Relaxed structures: SrMg2Bi2

Biaxial strain was applied to SrMg2Bi2 in the (001) plane. Positive strain is tensile. Indices refer to the conventional cell of the ordered crystal (I4/mmm). The atoms and the rest of the lattice relaxed, so that the only stress is the imposed one.

SrMg2Bi2 (I4/mmm), relaxed in optB88-vdW (VASP):
{"group": "I4/mmm", "cell": {"a": 4.55, "c": 14.937}, "sites": [["Bi", "4e", 0, 0, 0.3768], ["Mg", "4d", 0, 0.5, 0.25], ["Sr", "2a", 0, 0, 0]]}

SrMg2Bi2 (I4/mmm), relaxed in PBEsol+D3 (SIESTA):
{"group": "I4/mmm", "cell": {"a": 4.509, "c": 14.72}, "sites": [["Bi", "4e", 0, 0, 0.3793], ["Mg", "4d", 0, 0.5, 0.25], ["Sr", "2a", 0, 0, 0]]}

SrMg2Bi2 (I4/mmm), -2% biaxial strain in the (001) plane, relaxed in HSE06 (our DFT code):
{"group": "I4/mmm", "cell": {"a": 4.471, "c": 15.036}, "sites": [["Bi", "4e", 0, 0, 0.3765], ["Mg", "4d", 0, 0.5, 0.25], ["Sr", "2a", 0, 0, 0]]}

SrMg2Bi2 (I4/mmm), -2% biaxial strain in the (001) plane, relaxed in PBEsol (our DFT code):
{"group": "I4/mmm", "cell": {"a": 4.452, "c": 14.866}, "sites": [["Bi", "4e", 0, 0, 0.3792], ["Mg", "4d", 0, 0.5, 0.25], ["Sr", "2a", 0, 0, 0]]}

SrMg2Bi2 (I4/mmm), -2% biaxial strain in the (001) plane, relaxed in r2SCAN (our DFT code):
{"group": "I4/mmm", "cell": {"a": 4.473, "c": 15.065}, "sites": [["Bi", "4e", 0, 0, 0.3759], ["Mg", "4d", 0, 0.5, 0.25], ["Sr", "2a", 0, 0, 0]]}

SrMg2Bi2 (I4/mmm), -2% biaxial strain in the (001) plane, relaxed in PBEsol+D3 (SIESTA):
{"group": "I4/mmm", "cell": {"a": 4.418, "c": 14.88}, "sites": [["Bi", "4e", 0, 0, 0.3798], ["Mg", "4d", 0, 0.5, 0.25], ["Sr", "2a", 0, 0, 0]]}

SrMg2Bi2 (I4/mmm), -1% biaxial strain in the (001) plane, relaxed in HSE06 (our DFT code):
{"group": "I4/mmm", "cell": {"a": 4.516, "c": 14.972}, "sites": [["Bi", "4e", 0, 0, 0.3761], ["Mg", "4d", 0, 0.5, 0.25], ["Sr", "2a", 0, 0, 0]]}

SrMg2Bi2 (I4/mmm), -1% biaxial strain in the (001) plane, relaxed in PBEsol (our DFT code):
{"group": "I4/mmm", "cell": {"a": 4.497, "c": 14.78}, "sites": [["Bi", "4e", 0, 0, 0.3791], ["Mg", "4d", 0, 0.5, 0.25], ["Sr", "2a", 0, 0, 0]]}

SrMg2Bi2 (I4/mmm), -1% biaxial strain in the (001) plane, relaxed in r2SCAN (our DFT code):
{"group": "I4/mmm", "cell": {"a": 4.519, "c": 15.002}, "sites": [["Bi", "4e", 0, 0, 0.3755], ["Mg", "4d", 0, 0.5, 0.25], ["Sr", "2a", 0, 0, 0]]}

SrMg2Bi2 (I4/mmm), -1% biaxial strain in the (001) plane, relaxed in PBEsol+D3 (SIESTA):
{"group": "I4/mmm", "cell": {"a": 4.464, "c": 14.808}, "sites": [["Bi", "4e", 0, 0, 0.3795], ["Mg", "4d", 0, 0.5, 0.25], ["Sr", "2a", 0, 0, 0]]}

SrMg2Bi2 (I4/mmm), +1% biaxial strain in the (001) plane, relaxed in HSE06 (our DFT code):
{"group": "I4/mmm", "cell": {"a": 4.608, "c": 14.834}, "sites": [["Bi", "4e", 0, 0, 0.3754], ["Mg", "4d", 0, 0.5, 0.25], ["Sr", "2a", 0, 0, 0]]}

SrMg2Bi2 (I4/mmm), +1% biaxial strain in the (001) plane, relaxed in PBEsol (our DFT code):
{"group": "I4/mmm", "cell": {"a": 4.588, "c": 14.574}, "sites": [["Bi", "4e", 0, 0, 0.3787], ["Mg", "4d", 0, 0.5, 0.25], ["Sr", "2a", 0, 0, 0]]}

SrMg2Bi2 (I4/mmm), +1% biaxial strain in the (001) plane, relaxed in r2SCAN (our DFT code):
{"group": "I4/mmm", "cell": {"a": 4.61, "c": 14.867}, "sites": [["Bi", "4e", 0, 0, 0.3747], ["Mg", "4d", 0, 0.5, 0.25], ["Sr", "2a", 0, 0, 0]]}

SrMg2Bi2 (I4/mmm), +1% biaxial strain in the (001) plane, relaxed in PBEsol+D3 (SIESTA):
{"group": "I4/mmm", "cell": {"a": 4.554, "c": 14.624}, "sites": [["Bi", "4e", 0, 0, 0.379], ["Mg", "4d", 0, 0.5, 0.25], ["Sr", "2a", 0, 0, 0]]}

SrMg2Bi2 (I4/mmm), +2% biaxial strain in the (001) plane, relaxed in HSE06 (our DFT code):
{"group": "I4/mmm", "cell": {"a": 4.653, "c": 14.761}, "sites": [["Bi", "4e", 0, 0, 0.3749], ["Mg", "4d", 0, 0.5, 0.25], ["Sr", "2a", 0, 0, 0]]}

SrMg2Bi2 (I4/mmm), +2% biaxial strain in the (001) plane, relaxed in PBEsol (our DFT code):
{"group": "I4/mmm", "cell": {"a": 4.633, "c": 14.488}, "sites": [["Bi", "4e", 0, 0, 0.3784], ["Mg", "4d", 0, 0.5, 0.25], ["Sr", "2a", 0, 0, 0]]}

SrMg2Bi2 (I4/mmm), +2% biaxial strain in the (001) plane, relaxed in r2SCAN (our DFT code):
{"group": "I4/mmm", "cell": {"a": 4.656, "c": 14.796}, "sites": [["Bi", "4e", 0, 0, 0.3743], ["Mg", "4d", 0, 0.5, 0.25], ["Sr", "2a", 0, 0, 0]]}

SrMg2Bi2 (I4/mmm), +2% biaxial strain in the (001) plane, relaxed in optB88-vdW (VASP):
{"group": "I4/mmm", "cell": {"a": 4.641, "c": 14.783}, "sites": [["Bi", "4e", 0, 0, 0.3761], ["Mg", "4d", 0, 0.5, 0.25], ["Sr", "2a", 0, 0, 0]]}

SrMg2Bi2 (I4/mmm), +2% biaxial strain in the (001) plane, relaxed in PBEsol+D3 (SIESTA):
{"group": "I4/mmm", "cell": {"a": 4.599, "c": 14.533}, "sites": [["Bi", "4e", 0, 0, 0.3787], ["Mg", "4d", 0, 0.5, 0.25], ["Sr", "2a", 0, 0, 0]]}

SrMg2Bi2 (I4/mmm), +2% biaxial strain in the (001) plane, other dimensions held, relaxed in HSE06 (our DFT code):
{"group": "I4/mmm", "cell": {"a": 4.653, "c": 14.903}, "sites": [["Bi", "4e", 0, 0, 0.3746], ["Mg", "4d", 0, 0.5, 0.25], ["Sr", "2a", 0, 0, 0]]}

SrMg2Bi2 (I4/mmm), +2% biaxial strain in the (001) plane, other dimensions held, relaxed in PBEsol (our DFT code):
{"group": "I4/mmm", "cell": {"a": 4.633, "c": 14.655}, "sites": [["Bi", "4e", 0, 0, 0.378], ["Mg", "4d", 0, 0.5, 0.25], ["Sr", "2a", 0, 0, 0]]}

SrMg2Bi2 (I4/mmm), +2% biaxial strain in the (001) plane, other dimensions held, relaxed in r2SCAN (our DFT code):
{"group": "I4/mmm", "cell": {"a": 4.656, "c": 14.933}, "sites": [["Bi", "4e", 0, 0, 0.3739], ["Mg", "4d", 0, 0.5, 0.25], ["Sr", "2a", 0, 0, 0]]}

SrMg2Bi2 (I4/mmm), +2% biaxial strain in the (001) plane, other dimensions held, relaxed in PBEsol+D3 (SIESTA):
{"group": "I4/mmm", "cell": {"a": 4.599, "c": 14.719}, "sites": [["Bi", "4e", 0, 0, 0.3781], ["Mg", "4d", 0, 0.5, 0.25], ["Sr", "2a", 0, 0, 0]]}
